Relaxed structures: MoTlO4

In MoTlO4, a fraction x of the Mo atoms was replaced by W. Every composition used one cell of 12 atoms with 2 of these sites, and the atoms and the lattice relaxed.

MoTlO4 (Cmmm), spin-polarized, relaxed in AM05 (SIESTA) (doubtful):
{"group": "Cmmm", "cell": {"a": 7.255, "b": 7.361, "c": 3.062}, "sites": [["Mo", "2c", 0, 0.5, 0.5], ["O", "4h", 0.2425, 0, 0.5], ["O", "4i", 0, 0.3263, 0], ["Tl", "2a", 0, 0, 0]]}

MoWTl2O8 (Immm), relaxed in PBEsol (VASP):
{"group": "Immm", "cell": {"a": 6.138, "b": 7.141, "c": 7.243}, "sites": [["Mo", "2c", 0, 0, 0.5], ["O", "4g", 0, 0.2344, 0], ["O", "4h", 0, 0.2591, 0.5], ["O", "8m", 0.2429, 0.5, 0.1786], ["Tl", "4e", 0.2488, 0.5, 0.5], ["W", "2d", 0, 0.5, 0]]}

MoWTl2O8 (Immm), relaxed in AM05 (SIESTA):
{"group": "Immm", "cell": {"a": 6.145, "b": 7.289, "c": 7.448}, "sites": [["Mo", "2c", 0, 0, 0.5], ["O", "4g", 0, 0.2404, 0], ["O", "4h", 0, 0.254, 0.5], ["O", "8m", 0.2443, 0.5, 0.1702], ["Tl", "4e", 0.2491, 0.5, 0.5], ["W", "2d", 0, 0.5, 0]]}

WTlO4 (Cmmm), relaxed in r2SCAN (VASP):
{"group": "Cmmm", "cell": {"a": 7.325, "b": 7.46, "c": 3.067}, "sites": [["O", "4h", 0.2449, 0, 0.5], ["O", "4i", 0, 0.3295, 0], ["Tl", "2a", 0, 0, 0], ["W", "2c", 0, 0.5, 0.5]]}

WTlO4 (Cmmm), relaxed in PBEsol (VASP):
{"group": "Cmmm", "cell": {"a": 7.279, "b": 7.407, "c": 3.051}, "sites": [["O", "4h", 0.2425, 0, 0.5], ["O", "4i", 0, 0.3269, 0], ["Tl", "2a", 0, 0, 0], ["W", "2c", 0, 0.5, 0.5]]}

WTlO4 (Cmmm), relaxed in AM05 (SIESTA):
{"group": "Cmmm", "cell": {"a": 7.412, "b": 7.649, "c": 3.057}, "sites": [["O", "4h", 0.2477, 0, 0.5], ["O", "4i", 0, 0.3354, 0], ["Tl", "2a", 0, 0, 0], ["W", "2c", 0, 0.5, 0.5]]}
